Relaxed structures: In3Sb2

In In3Sb2, every Sb atom was replaced by P, As, Sn or Bi. Each began in the structure of In3Sb2, and the atoms and the lattice relaxed within its symmetry.

In3Sb2 (P-3m1), relaxed in SOGGA11 (VASP):
{"group": "P-3m1", "cell": {"a": 5.014, "c": 7.016}, "sites": [["In", "1a", 0, 0, 0], ["In", "2d", "1/3", "2/3", 0.3453], ["Sb", "2d", "1/3", "2/3", 0.7858]]}

In3Sb2 (P-3m1), relaxed in HSE06 (our DFT code):
{"group": "P-3m1", "cell": {"a": 4.943, "c": 7.292}, "sites": [["In", "1a", 0, 0, 0], ["In", "2d", "1/3", "2/3", 0.3522], ["Sb", "2d", "1/3", "2/3", 0.7709]]}

In3Sb2 (P-3m1), relaxed in HSE03 (our DFT code):
{"group": "P-3m1", "cell": {"a": 4.945, "c": 7.313}, "sites": [["In", "1a", 0, 0, 0], ["In", "2d", "1/3", "2/3", 0.3528], ["Sb", "2d", "1/3", "2/3", 0.7713]]}

In3Sb2 (P-3m1), relaxed in LDA (SIESTA):
{"group": "P-3m1", "cell": {"a": 4.856, "c": 7.147}, "sites": [["In", "1a", 0, 0, 0], ["In", "2d", "1/3", "2/3", 0.3567], ["Sb", "2d", "1/3", "2/3", 0.7812]]}

In3P2 (P-3m1), relaxed in PBEsol (our DFT code):
{"group": "P-3m1", "cell": {"a": 4.558, "c": 6.488}, "sites": [["In", "1a", 0, 0, 0], ["In", "2d", "1/3", "2/3", 0.3354], ["P", "2d", "1/3", "2/3", 0.7625]]}

In3P2 (P-3m1), relaxed in SOGGA11 (VASP):
{"group": "P-3m1", "cell": {"a": 4.636, "c": 6.484}, "sites": [["In", "1a", 0, 0, 0], ["In", "2d", "1/3", "2/3", 0.3312], ["P", "2d", "1/3", "2/3", 0.7659]]}

In3P2 (P-3m1), relaxed in r2SCAN+SOC (our DFT code):
{"group": "P-3m1", "cell": {"a": 4.561, "c": 6.834}, "sites": [["In", "1a", 0, 0, 0], ["In", "2d", "1/3", "2/3", 0.3418], ["P", "2d", "1/3", "2/3", 0.7491]]}

In3P2 (P-3m1), relaxed in HSE06 (our DFT code):
{"group": "P-3m1", "cell": {"a": 4.563, "c": 6.817}, "sites": [["In", "1a", 0, 0, 0], ["In", "2d", "1/3", "2/3", 0.3414], ["P", "2d", "1/3", "2/3", 0.7488]]}

In3P2 (P-3m1), relaxed in HSE03 (our DFT code):
{"group": "P-3m1", "cell": {"a": 4.568, "c": 6.817}, "sites": [["In", "1a", 0, 0, 0], ["In", "2d", "1/3", "2/3", 0.3412], ["P", "2d", "1/3", "2/3", 0.7494]]}

In3As2 (P-3m1), relaxed in PBEsol (our DFT code):
{"group": "P-3m1", "cell": {"a": 4.679, "c": 6.68}, "sites": [["As", "2d", "1/3", "2/3", 0.77], ["In", "1a", 0, 0, 0], ["In", "2d", "1/3", "2/3", 0.3408]]}

In3As2 (P-3m1), relaxed in SOGGA11 (VASP):
{"group": "P-3m1", "cell": {"a": 4.75, "c": 6.622}, "sites": [["As", "2d", "1/3", "2/3", 0.7727], ["In", "1a", 0, 0, 0], ["In", "2d", "1/3", "2/3", 0.334]]}

In3As2 (P-3m1), relaxed in r2SCAN+SOC (our DFT code):
{"group": "P-3m1", "cell": {"a": 4.686, "c": 6.993}, "sites": [["As", "2d", "1/3", "2/3", 0.7567], ["In", "1a", 0, 0, 0], ["In", "2d", "1/3", "2/3", 0.3455]]}

In3As2 (P-3m1), relaxed in HSE06 (our DFT code):
{"group": "P-3m1", "cell": {"a": 4.697, "c": 6.938}, "sites": [["As", "2d", "1/3", "2/3", 0.7573], ["In", "1a", 0, 0, 0], ["In", "2d", "1/3", "2/3", 0.3436]]}

In3As2 (P-3m1), relaxed in HSE03 (our DFT code):
{"group": "P-3m1", "cell": {"a": 4.703, "c": 6.941}, "sites": [["As", "2d", "1/3", "2/3", 0.7579], ["In", "1a", 0, 0, 0], ["In", "2d", "1/3", "2/3", 0.3436]]}

In3Sn2 (P-3m1), relaxed in PBEsol (our DFT code):
{"group": "P-3m1", "cell": {"a": 4.605, "c": 7.672}, "sites": [["In", "1a", 0, 0, 0], ["In", "2d", "1/3", "2/3", 0.3868], ["Sn", "2d", "1/3", "2/3", 0.7961]]}

In3Sn2 (P-3m1), relaxed in SOGGA11 (VASP):
{"group": "P-3m1", "cell": {"a": 4.636, "c": 7.939}, "sites": [["In", "1a", 0, 0, 0], ["In", "2d", "1/3", "2/3", 0.3865], ["Sn", "2d", "1/3", "2/3", 0.7975]]}

In3Sn2 (P-3m1), relaxed in r2SCAN+SOC (our DFT code):
{"group": "P-3m1", "cell": {"a": 4.632, "c": 7.802}, "sites": [["In", "1a", 0, 0, 0], ["In", "2d", "1/3", "2/3", 0.3861], ["Sn", "2d", "1/3", "2/3", 0.787]]}

In3Sn2 (P-3m1), relaxed in HSE06 (our DFT code):
{"group": "P-3m1", "cell": {"a": 4.663, "c": 7.721}, "sites": [["In", "1a", 0, 0, 0], ["In", "2d", "1/3", "2/3", 0.3833], ["Sn", "2d", "1/3", "2/3", 0.7883]]}

In3Sn2 (P-3m1), relaxed in HSE03 (our DFT code):
{"group": "P-3m1", "cell": {"a": 4.669, "c": 7.74}, "sites": [["In", "1a", 0, 0, 0], ["In", "2d", "1/3", "2/3", 0.3839], ["Sn", "2d", "1/3", "2/3", 0.7891]]}

In3Sn2 (P-3m1), relaxed in LDA (SIESTA):
{"group": "P-3m1", "cell": {"a": 4.547, "c": 7.696}, "sites": [["In", "1a", 0, 0, 0], ["In", "2d", "1/3", "2/3", 0.3891], ["Sn", "2d", "1/3", "2/3", 0.7959]]}

In3Bi2 (P-3m1), relaxed in r2SCAN (our DFT code):
{"group": "P-3m1", "cell": {"a": 5.019, "c": 7.534}, "sites": [["Bi", "2d", "1/3", "2/3", 0.7817], ["In", "1a", 0, 0, 0], ["In", "2d", "1/3", "2/3", 0.3648]]}

In3Bi2 (P-3m1), relaxed in PBEsol (our DFT code):
{"group": "P-3m1", "cell": {"a": 5.006, "c": 7.237}, "sites": [["Bi", "2d", "1/3", "2/3", 0.7947], ["In", "1a", 0, 0, 0], ["In", "2d", "1/3", "2/3", 0.362]]}

In3Bi2 (P-3m1), relaxed in SOGGA11 (VASP):
{"group": "P-3m1", "cell": {"a": 5.018, "c": 7.377}, "sites": [["Bi", "2d", "1/3", "2/3", 0.797], ["In", "1a", 0, 0, 0], ["In", "2d", "1/3", "2/3", 0.3637]]}

In3Bi2 (P-3m1), relaxed in r2SCAN+SOC (our DFT code):
{"group": "P-3m1", "cell": {"a": 5.068, "c": 7.463}, "sites": [["Bi", "2d", "1/3", "2/3", 0.7815], ["In", "1a", 0, 0, 0], ["In", "2d", "1/3", "2/3", 0.3596]]}

In3Bi2 (P-3m1), relaxed in HSE06 (our DFT code):
{"group": "P-3m1", "cell": {"a": 4.995, "c": 7.565}, "sites": [["Bi", "2d", "1/3", "2/3", 0.7844], ["In", "1a", 0, 0, 0], ["In", "2d", "1/3", "2/3", 0.3661]]}

In3Bi2 (P-3m1), relaxed in HSE03 (our DFT code):
{"group": "P-3m1", "cell": {"a": 5.0, "c": 7.578}, "sites": [["Bi", "2d", "1/3", "2/3", 0.785], ["In", "1a", 0, 0, 0], ["In", "2d", "1/3", "2/3", 0.3664]]}

In3Bi2 (P-3m1), held on the lattice of In3Sb2, relaxed in r2SCAN (our DFT code):
{"group": "P-3m1", "cell": {"a": 4.923, "c": 7.394}, "sites": [["Bi", "2d", "1/3", "2/3", 0.7886], ["In", "1a", 0, 0, 0], ["In", "2d", "1/3", "2/3", 0.3674]]}

In3Bi2 (P-3m1), held on the lattice of In3Sb2, relaxed in PBEsol (our DFT code):
{"group": "P-3m1", "cell": {"a": 4.908, "c": 7.085}, "sites": [["Bi", "2d", "1/3", "2/3", 0.7995], ["In", "1a", 0, 0, 0], ["In", "2d", "1/3", "2/3", 0.3639]]}

In3Bi2 (P-3m1), held on the lattice of In3Sb2, relaxed in SOGGA11 (VASP):
{"group": "P-3m1", "cell": {"a": 5.017, "c": 7.007}, "sites": [["Bi", "2d", "1/3", "2/3", 0.7999], ["In", "1a", 0, 0, 0], ["In", "2d", "1/3", "2/3", 0.3555]]}

In3Bi2 (P-3m1), held on the lattice of In3Sb2, relaxed in r2SCAN+SOC (our DFT code):
{"group": "P-3m1", "cell": {"a": 4.921, "c": 7.401}, "sites": [["Bi", "2d", "1/3", "2/3", 0.7904], ["In", "1a", 0, 0, 0], ["In", "2d", "1/3", "2/3", 0.3676]]}

In3Bi2 (P-3m1), held on the lattice of In3Sb2, relaxed in HSE06 (our DFT code):
{"group": "P-3m1", "cell": {"a": 4.943, "c": 7.288}, "sites": [["Bi", "2d", "1/3", "2/3", 0.7919], ["In", "1a", 0, 0, 0], ["In", "2d", "1/3", "2/3", 0.3643]]}

In3Bi2 (P-3m1), held on the lattice of In3Sb2, relaxed in HSE03 (our DFT code):
{"group": "P-3m1", "cell": {"a": 4.946, "c": 7.308}, "sites": [["Bi", "2d", "1/3", "2/3", 0.7923], ["In", "1a", 0, 0, 0], ["In", "2d", "1/3", "2/3", 0.3648]]}
